Relaxed structures: ZrTi5C6

In ZrTi5C6, one C atom in 18 (site 1 of 2) was replaced by B, N or P. All runs used one cell of 36 atoms, in which the atoms and the lattice relaxed.

ZrTi5C6 (C2/m), relaxed in r2SCAN+D3(BJ):
{"group": "C2/m", "cell": {"a": 5.367, "b": 9.298, "c": 5.366, "beta": 109.46}, "sites": [["C", "4i", 0.2429, 0.5, 0.2552], ["C", "8j", 0.2437, 0.329, 0.7441], ["Ti", "2d", 0, 0.5, 0.5], ["Ti", "4g", 0, 0.3333, 0], ["Ti", "4h", 0, 0.1673, 0.5], ["Zr", "2a", 0, 0, 0]]}

ZrTi5C6 (C2/m), relaxed in HISS:
{"group": "C2/m", "cell": {"a": 5.35, "b": 9.265, "c": 5.346, "beta": 109.47}, "sites": [["C", "4i", 0.2424, 0.5, 0.255], ["C", "8j", 0.2434, 0.3288, 0.7439], ["Ti", "2d", 0, 0.5, 0.5], ["Ti", "4g", 0, 0.3335, 0], ["Ti", "4h", 0, 0.1673, 0.5], ["Zr", "2a", 0, 0, 0]]}

ZrTi5C6 (C2/m), relaxed in HSE06:
{"group": "C2/m", "cell": {"a": 5.363, "b": 9.287, "c": 5.361, "beta": 109.48}, "sites": [["C", "4i", 0.2427, 0.5, 0.2551], ["C", "8j", 0.2436, 0.3289, 0.744], ["Ti", "2d", 0, 0.5, 0.5], ["Ti", "4g", 0, 0.3334, 0], ["Ti", "4h", 0, 0.1672, 0.5], ["Zr", "2a", 0, 0, 0]]}

B substituting for C (site 1 of 2) in ZrTi5C6 (C2/m), 1 in 18, relaxed in r2SCAN:
36
Lattice="0.8965 -4.677 5.0907 0.8965 4.677 5.0907 -7.2092 0 5.0914" pbc="T T T"
Zr -0.002 0 0.006
C -5.363 0 3.789
B 0.055 0 3.782
Zr -1.834 0 5.107
C -3.585 -3.082 6.393
C -0.886 -1.601 6.4
C -3.652 0 6.387
C -0.886 1.601 6.4
C -3.585 3.082 6.393
Ti -5.408 -3.115 7.641
Ti -0.031 -3.083 7.619
Ti -2.71 -1.572 7.642
Ti -5.362 0 7.608
Ti -0.006 0 7.64
Ti -2.71 1.572 7.642
Ti -5.408 3.115 7.641
Ti -0.031 3.083 7.619
C -1.838 -3.075 8.88
C -4.526 -1.602 8.876
C 0.869 -1.593 8.881
C -1.761 0 8.888
C -4.526 1.602 8.876
C 0.869 1.593 8.881
C -1.838 3.075 8.88
Ti -3.611 -3.112 10.173
Ti -6.293 -1.588 10.21
Ti -0.913 -1.555 10.179
Zr -3.614 0 10.182
Ti -6.293 1.588 10.21
Ti -0.913 1.555 10.179
Ti -3.611 3.112 10.173
C -5.387 -3.072 11.477
C -5.455 0 11.489
C -0.064 0 11.476
C -5.387 3.072 11.477
Ti -1.814 0 12.724

B substituting for C (site 1 of 2) in ZrTi5C6 (C2/m), 1 in 18, relaxed in PBEsol:
36
Lattice="0.8887 -4.6386 5.0481 0.8887 4.6386 5.0481 -7.1498 0 5.0495" pbc="T T T"
Zr -0.002 0 0.006
B 0.055 0 3.748
C -0.028 -3.056 3.758
C -5.318 0 3.757
C -0.028 3.056 3.758
Zr -1.82 0 5.065
C -3.556 -3.055 6.341
C -0.878 -1.588 6.346
C -3.622 0 6.335
C -0.878 1.588 6.346
C -3.556 3.055 6.341
Ti -5.316 0 7.544
Ti -5.364 -3.092 7.578
Ti -0.033 -3.059 7.553
Ti -2.688 -1.554 7.578
Ti -0.006 0 7.575
Ti -2.688 1.554 7.578
Ti -5.364 3.092 7.578
Ti -0.033 3.059 7.553
C -1.823 -3.05 8.806
C -4.491 -1.588 8.801
C -1.748 0 8.811
C -4.491 1.588 8.801
C -1.823 3.05 8.806
Ti -3.581 -3.085 10.089
Ti -6.241 -1.578 10.127
Ti -0.906 -1.544 10.093
Zr -3.585 0 10.098
Ti -0.906 1.544 10.093
Ti -6.241 1.578 10.127
Ti -3.581 3.085 10.089
C -5.343 -3.047 11.385
C -5.412 0 11.393
C -0.063 0 11.384
C -5.343 3.047 11.385
Ti -1.8 0 12.618

B substituting for C (site 1 of 2) in ZrTi5C6 (C2/m), 1 in 18, relaxed in r2SCAN+D3(BJ):
36
Lattice="0.8925 -4.6574 5.0691 0.8925 4.6574 5.0691 -7.1786 0 5.0701" pbc="T T T"
Zr -0.002 0 0.006
C -5.34 0 3.773
B 0.055 0 3.766
Zr -1.826 0 5.085
C -3.57 -3.068 6.366
C -0.882 -1.595 6.373
C -3.637 0 6.361
C -0.882 1.595 6.373
C -3.57 3.068 6.366
Ti -5.386 -3.103 7.609
Ti -0.031 -3.072 7.586
Ti -2.698 -1.564 7.609
Ti -5.34 0 7.577
Ti -0.006 0 7.607
Ti -2.698 1.564 7.609
Ti -5.386 3.103 7.609
Ti -0.031 3.072 7.586
C -1.831 -3.062 8.843
C -4.508 -1.595 8.838
C 0.865 -1.587 8.843
C -1.754 0 8.85
C -4.508 1.595 8.838
C 0.865 1.587 8.843
C -1.831 3.062 8.843
Ti -3.596 -3.098 10.13
Ti -0.909 -1.549 10.135
Zr -3.599 0 10.14
Ti -0.909 1.549 10.135
Ti -3.596 3.098 10.13
Ti -6.267 -1.581 10.166
Ti -6.267 1.581 10.166
C -5.364 -3.059 11.43
C -5.432 0 11.441
C -0.064 0 11.429
C -5.364 3.059 11.43
Ti -1.807 0 12.67

B substituting for C (site 1 of 2) in ZrTi5C6 (C2/m), 1 in 18, relaxed in HISS:
36
Lattice="0.8888 -4.6418 5.0509 0.8888 4.6418 5.0509 -7.1565 0 5.0533" pbc="T T T"
Zr -0.002 0 0.006
C -5.321 0 3.76
B 0.057 0 3.752
Zr -1.821 0 5.067
C -3.558 -3.056 6.345
C -3.63 0 6.338
C -3.558 3.056 6.345
C -0.879 -1.592 6.353
C -0.879 1.592 6.353
Ti -5.321 0 7.549
Ti -5.37 -3.094 7.582
Ti -0.033 -3.06 7.559
Ti -2.69 -1.561 7.583
Ti -0.007 0 7.582
Ti -2.69 1.561 7.583
Ti -5.37 3.094 7.582
Ti -0.033 3.06 7.559
C -1.829 -3.049 8.811
C -4.496 -1.593 8.806
C 0.859 -1.583 8.81
C -1.747 0 8.821
C -4.496 1.593 8.806
C 0.859 1.583 8.81
C -1.829 3.049 8.811
Ti -3.587 -3.087 10.093
Ti -6.248 -1.577 10.133
Ti -0.908 -1.542 10.1
Zr -3.589 0 10.104
Ti -0.908 1.542 10.1
Ti -6.248 1.577 10.133
Ti -3.587 3.087 10.093
C -5.348 -3.045 11.39
C -5.419 0 11.401
C -0.07 0 11.386
C -5.348 3.045 11.39
Ti -1.804 0 12.625

B substituting for C (site 1 of 2) in ZrTi5C6 (C2/m), 1 in 18, relaxed in HSE06:
36
Lattice="0.8915 -4.6525 5.0646 0.8915 4.6525 5.0646 -7.1739 0 5.0662" pbc="T T T"
Zr -0.002 0 0.005
C -5.336 0 3.769
B 0.055 0 3.763
Zr -1.825 0 5.081
C -3.567 -3.065 6.361
C -0.881 -1.594 6.369
C -3.636 0 6.355
C -0.881 1.594 6.369
C -3.567 3.065 6.361
Ti -5.382 -3.101 7.602
Ti -0.033 -3.068 7.579
Ti -2.697 -1.562 7.604
Ti -5.335 0 7.569
Ti -0.006 0 7.602
Ti -2.697 1.562 7.604
Ti -5.382 3.101 7.602
Ti -0.033 3.068 7.579
C -1.831 -3.058 8.835
C -4.505 -1.595 8.83
C 0.863 -1.586 8.835
C -1.752 0 8.844
C -4.505 1.595 8.83
C 0.863 1.586 8.835
C -1.831 3.058 8.835
Ti -3.594 -3.095 10.12
Ti -0.91 -1.546 10.127
Zr -3.597 0 10.131
Ti -0.91 1.546 10.127
Ti -3.594 3.095 10.12
Ti -6.262 -1.581 10.159
Ti -6.262 1.581 10.159
C -5.361 -3.054 11.42
C -5.43 0 11.431
C -0.067 0 11.417
C -5.361 3.054 11.42
Ti -1.807 0 12.659

N substituting for C (site 1 of 2) in ZrTi5C6 (C2/m), 1 in 18, relaxed in r2SCAN:
36
Lattice="0.9 -4.6654 5.0746 0.9 4.6654 5.0746 -7.1703 0 5.0636" pbc="T T T"
Zr 0.001 0 0
C -1.833 0 1.3
Ti -3.584 0 2.531
C -0.02 -3.063 3.775
C -5.329 0 3.773
N 0.046 0 3.786
C -0.02 3.063 3.775
Ti -4.475 -1.551 5.071
Zr -1.777 0 5.062
Ti -4.475 1.551 5.071
C -3.559 -3.066 6.367
C -0.862 -1.594 6.368
C -3.63 0 6.363
C -0.862 1.594 6.368
C -3.559 3.066 6.367
Ti -5.373 -3.101 7.607
Ti 0 -3.1 7.606
Ti -2.688 -1.557 7.601
Ti -5.383 0 7.609
Ti 0.005 0 7.608
Ti -2.688 1.557 7.601
Ti -5.373 3.101 7.607
Ti 0 3.1 7.606
C -1.803 -3.071 8.844
C -4.51 -1.591 8.843
C -1.74 0 8.849
C -4.51 1.591 8.843
C -1.803 3.071 8.844
Ti -6.268 -1.557 10.143
Ti -0.892 -1.556 10.14
Zr -3.579 0 10.144
Ti -6.268 1.557 10.143
Ti -0.892 1.556 10.14
C -5.357 -3.071 11.441
C -5.427 0 11.425
C -5.357 3.071 11.441

N substituting for C (site 1 of 2) in ZrTi5C6 (C2/m), 1 in 18, relaxed in PBEsol:
36
Lattice="0.892 -4.6273 5.0338 0.892 4.6273 5.0338 -7.1139 0 5.0241" pbc="T T T"
C -1.82 0 1.29
Ti -3.556 0 2.511
C -0.021 -3.038 3.744
C -5.287 0 3.742
C -0.021 3.038 3.744
N 0.045 0 3.753
Ti -4.441 -1.54 5.032
Ti 0.892 -1.543 5.036
Zr -7.113 0 5.024
Zr -1.764 0 5.021
Ti -4.441 1.54 5.032
Ti 0.892 1.543 5.036
C -3.532 -3.041 6.317
C -0.858 -1.582 6.318
C -3.602 0 6.314
C -0.858 1.582 6.318
C -3.532 3.041 6.317
Ti -5.332 -3.08 7.546
Ti 0.002 -3.082 7.547
Ti -2.667 -1.54 7.541
Ti 0.003 0 7.547
Ti -2.667 1.54 7.541
Ti -5.332 3.08 7.546
Ti 0.002 3.082 7.547
Ti -5.344 0 7.55
C -1.792 -3.045 8.773
C -4.475 -1.579 8.773
C -1.727 0 8.776
C -4.475 1.579 8.773
C -1.792 3.045 8.773
Ti -0.886 -1.545 10.06
Zr -3.552 0 10.063
Ti -0.886 1.545 10.06
C -5.385 0 11.337
C -5.315 -3.046 11.351
C -5.315 3.046 11.351

N substituting for C (site 1 of 2) in ZrTi5C6 (C2/m), 1 in 18, relaxed in r2SCAN+D3(BJ):
36
Lattice="0.8957 -4.6456 5.0537 0.8957 4.6456 5.0537 -7.1415 0 5.0436" pbc="T T T"
C -1.826 0 1.295
Ti -3.57 0 2.521
C -0.021 -3.049 3.76
C -5.307 0 3.758
N 0.045 0 3.77
C -0.021 3.049 3.76
Zr -7.141 0 5.044
Zr -1.771 0 5.041
Ti -4.458 -1.545 5.051
Ti -4.458 1.545 5.051
C -3.545 -3.053 6.341
C -0.86 -1.588 6.342
C -3.616 0 6.338
C -0.86 1.588 6.342
C -3.545 3.053 6.341
Ti -5.352 -3.089 7.576
Ti 0 -3.088 7.575
Ti -2.678 -1.549 7.571
Ti -5.362 0 7.578
Ti 0.004 0 7.576
Ti -2.678 1.549 7.571
Ti -5.352 3.089 7.576
Ti 0 3.088 7.575
C -1.797 -3.057 8.808
C -4.493 -1.585 8.807
C -1.733 0 8.812
C -4.493 1.585 8.807
C -1.797 3.057 8.808
Ti -6.244 -1.55 10.101
Ti -0.889 -1.55 10.099
Zr -3.565 0 10.102
Ti -6.244 1.55 10.101
Ti -0.889 1.55 10.099
C -5.336 -3.058 11.395
C -5.406 0 11.379
C -5.336 3.058 11.395

N substituting for C (site 1 of 2) in ZrTi5C6 (C2/m), 1 in 18, relaxed in HISS:
36
Lattice="0.893 -4.629 5.0346 0.893 4.629 5.0346 -7.1143 0 5.0236" pbc="T T T"
Zr 0.001 0 0.001
C -1.821 0 1.291
Ti -3.556 0 2.511
C -0.022 -3.036 3.745
C -5.284 0 3.744
C -0.022 3.036 3.745
N 0.048 0 3.757
Ti -4.44 -1.538 5.031
Zr -1.766 0 5.023
Ti -4.44 1.538 5.031
C -3.53 -3.039 6.318
C -0.853 -1.585 6.319
C -3.604 0 6.313
C -0.853 1.585 6.319
C -3.53 3.039 6.318
Ti -5.331 -3.076 7.547
Ti -0.002 -3.075 7.545
Ti -2.667 -1.544 7.541
Ti -5.34 0 7.548
Ti 0.005 0 7.547
Ti -2.667 1.544 7.541
Ti -5.331 3.076 7.547
Ti -0.002 3.075 7.545
C -1.789 -3.044 8.773
C -4.478 -1.58 8.772
C -1.723 0 8.779
C -4.478 1.58 8.772
C -1.789 3.044 8.773
Ti -6.218 -1.546 10.064
Ti -0.885 -1.544 10.059
Zr -3.551 0 10.064
Ti -6.218 1.546 10.064
Ti -0.885 1.544 10.059
C -5.389 0 11.334
C -5.314 -3.045 11.352
C -5.314 3.045 11.352

N substituting for C (site 1 of 2) in ZrTi5C6 (C2/m), 1 in 18, relaxed in HSE06:
36
Lattice="0.8955 -4.6413 5.0479 0.8955 4.6413 5.0479 -7.1321 0 5.0365" pbc="T T T"
C -1.825 0 1.294
Ti -3.565 0 2.517
C -0.021 -3.045 3.755
C -5.299 0 3.753
N 0.047 0 3.766
C -0.021 3.045 3.755
Ti -4.451 -1.543 5.045
Zr -7.131 0 5.037
Zr -1.769 0 5.035
Ti -4.451 1.543 5.045
C -3.54 -3.049 6.334
C -0.856 -1.587 6.335
C -3.612 0 6.329
C -0.856 1.587 6.335
C -3.54 3.049 6.334
Ti -5.345 -3.086 7.567
Ti 0 -3.085 7.566
Ti -2.674 -1.547 7.561
Ti -5.355 0 7.569
Ti 0.005 0 7.566
Ti -2.674 1.547 7.561
Ti -5.345 3.086 7.567
Ti 0 3.085 7.566
C -1.793 -3.054 8.797
C -4.487 -1.584 8.796
C -1.729 0 8.802
C -4.487 1.584 8.796
C -1.793 3.054 8.797
Ti -6.234 -1.549 10.089
Ti -0.887 -1.549 10.086
Zr -3.56 0 10.09
Ti -6.234 1.549 10.089
Ti -0.887 1.549 10.086
C -5.327 -3.054 11.382
C -5.4 0 11.364
C -5.327 3.054 11.382

P substituting for C (site 1 of 2) in ZrTi5C6 (C2/m), 1 in 18, relaxed in r2SCAN:
36
Lattice="0.9015 -4.7108 5.1209 0.9015 4.7108 5.1209 -7.2637 0 5.1241" pbc="T T T"
Zr -0.005 0 0.006
P 0.072 0 3.793
Zr -1.907 0 5.164
C -3.614 -3.109 6.431
C -6.315 -1.608 6.429
C -0.909 -1.597 6.433
C -3.676 0 6.419
C -6.315 1.608 6.429
C -0.909 1.597 6.433
C -3.614 3.109 6.431
Ti -0.09 -3.043 7.634
Ti -5.318 0 7.603
Ti -0.09 3.043 7.634
Ti -5.44 -3.149 7.694
Ti -2.737 -1.59 7.692
Ti -0.006 0 7.702
Ti -2.737 1.59 7.692
Ti -5.44 3.149 7.694
C -1.86 -3.092 8.929
C -4.545 -1.621 8.931
C 0.869 -1.591 8.936
C -1.779 0 8.948
C -4.545 1.621 8.931
C 0.869 1.591 8.936
C -1.86 3.092 8.929
Ti -3.642 -3.125 10.223
Ti -0.933 -1.551 10.237
Zr -3.639 0 10.247
Ti -0.933 1.551 10.237
Ti -3.642 3.125 10.223
Ti -6.306 -1.657 10.334
Ti -6.306 1.657 10.334
C -0.082 0 11.533
C -5.487 0 11.571
Ti -1.846 0 12.789
C -3.602 0 14.052

P substituting for C (site 1 of 2) in ZrTi5C6 (C2/m), 1 in 18, relaxed in PBEsol:
36
Lattice="0.894 -4.6713 5.0782 0.894 4.6713 5.0782 -7.2022 0 5.0812" pbc="T T T"
Zr -0.004 0 0.007
C -5.358 0 3.78
P 0.074 0 3.761
Zr -1.89 0 5.116
C -3.584 -3.081 6.378
C -6.262 -1.591 6.383
C -0.902 -1.581 6.375
C -3.644 0 6.367
C -6.262 1.591 6.383
C -0.902 1.581 6.375
C -3.584 3.081 6.378
Ti -5.273 0 7.543
Ti -5.395 -3.124 7.631
Ti -0.087 -3.023 7.567
Ti -2.713 -1.57 7.626
Ti -0.007 0 7.634
Ti -2.713 1.57 7.626
Ti -0.087 3.023 7.567
Ti -5.395 3.124 7.631
C -1.844 -3.067 8.854
C -4.511 -1.605 8.857
C 0.863 -1.581 8.861
C -1.765 0 8.868
C -4.511 1.605 8.857
C 0.863 1.581 8.861
C -1.844 3.067 8.854
Ti -3.611 -3.099 10.142
Ti -0.924 -1.543 10.149
Ti -0.924 1.543 10.149
Ti -3.611 3.099 10.142
Ti -6.253 -1.644 10.245
Zr -3.608 0 10.162
Ti -6.253 1.644 10.245
C -0.079 0 11.441
C -5.442 0 11.476
Ti -1.829 0 12.684

P substituting for C (site 1 of 2) in ZrTi5C6 (C2/m), 1 in 18, relaxed in r2SCAN+D3(BJ):
36
Lattice="0.8973 -4.6902 5.0992 0.8973 4.6902 5.0992 -7.2325 0 5.1028" pbc="T T T"
Zr -0.004 0 0.006
P 0.072 0 3.777
Zr -1.899 0 5.141
C -3.599 -3.094 6.404
C -6.288 -1.6 6.405
C -0.905 -1.59 6.404
C -3.661 0 6.393
C -6.288 1.6 6.405
C -0.905 1.59 6.404
C -3.599 3.094 6.404
Ti -0.088 -3.032 7.601
Ti -5.296 0 7.572
Ti -0.088 3.032 7.601
Ti -5.418 -3.135 7.662
Ti -2.725 -1.581 7.659
Ti -0.007 0 7.668
Ti -2.725 1.581 7.659
Ti -5.418 3.135 7.662
C -1.853 -3.078 8.891
C -4.528 -1.613 8.894
C 0.865 -1.585 8.898
C -1.772 0 8.908
C -4.528 1.613 8.894
C 0.865 1.585 8.898
C -1.853 3.078 8.891
Ti -3.627 -3.111 10.181
Ti -0.929 -1.546 10.193
Zr -3.624 0 10.204
Ti -0.929 1.546 10.193
Ti -3.627 3.111 10.181
Ti -6.28 -1.649 10.289
Ti -6.28 1.649 10.289
C -5.465 0 11.523
C -0.082 0 11.485
Ti -1.838 0 12.735
C -3.586 0 13.994

P substituting for C (site 1 of 2) in ZrTi5C6 (C2/m), 1 in 18, relaxed in HISS:
36
Lattice="0.8938 -4.6728 5.08 0.8938 4.6728 5.08 -7.209 0 5.0845" pbc="T T T"
Zr -0.005 0 0.004
P 0.074 0 3.762
Zr -1.893 0 5.124
C -3.586 -3.082 6.382
C -6.267 -1.598 6.38
C -0.901 -1.587 6.384
C -3.652 0 6.368
C -6.267 1.598 6.38
C -0.901 1.587 6.384
C -3.586 3.082 6.382
Ti -5.277 0 7.541
Ti -5.399 -3.126 7.632
Ti -0.092 -3.018 7.573
Ti -2.717 -1.578 7.632
Ti -0.007 0 7.642
Ti -2.717 1.578 7.632
Ti -0.092 3.018 7.573
Ti -5.399 3.126 7.632
C -1.849 -3.064 8.857
C -4.514 -1.611 8.859
C 0.859 -1.581 8.864
C -1.763 0 8.878
C -4.514 1.611 8.859
C 0.859 1.581 8.864
C -1.849 3.064 8.857
Ti -3.616 -3.099 10.141
Ti -3.616 3.099 10.141
Ti -0.927 -1.536 10.156
Zr -3.612 0 10.166
Ti -0.927 1.536 10.156
Ti -6.258 -1.644 10.254
Ti -6.258 1.644 10.254
C -0.087 0 11.441
C -5.449 0 11.48
Ti -1.834 0 12.686
C -3.575 0 13.94

P substituting for C (site 1 of 2) in ZrTi5C6 (C2/m), 1 in 18, relaxed in HSE06:
36
Lattice="0.8969 -4.6856 5.0934 0.8969 4.6856 5.0934 -7.2258 0 5.0965" pbc="T T T"
Zr -0.005 0 0.005
P 0.073 0 3.773
Zr -1.896 0 5.135
C -3.595 -3.091 6.397
C -6.282 -1.6 6.397
C -0.903 -1.589 6.399
C -3.658 0 6.384
C -6.282 1.6 6.397
C -0.903 1.589 6.399
C -3.595 3.091 6.397
Ti -0.09 -3.028 7.592
Ti -5.289 0 7.562
Ti -0.09 3.028 7.592
Ti -5.412 -3.134 7.652
Ti -2.722 -1.58 7.651
Ti -0.006 0 7.661
Ti -2.722 1.58 7.651
Ti -5.412 3.134 7.652
C -1.851 -3.074 8.881
C -4.523 -1.613 8.882
C 0.864 -1.584 8.888
C -1.768 0 8.9
C -4.523 1.613 8.882
C 0.864 1.584 8.888
C -1.851 3.074 8.881
Ti -3.623 -3.108 10.168
Ti -0.928 -1.542 10.182
Zr -3.619 0 10.192
Ti -0.928 1.542 10.182
Ti -3.623 3.108 10.168
Ti -6.271 -1.649 10.279
Ti -6.271 1.649 10.279
C -5.46 0 11.509
C -0.083 0 11.472
Ti -1.836 0 12.719
C -3.582 0 13.976
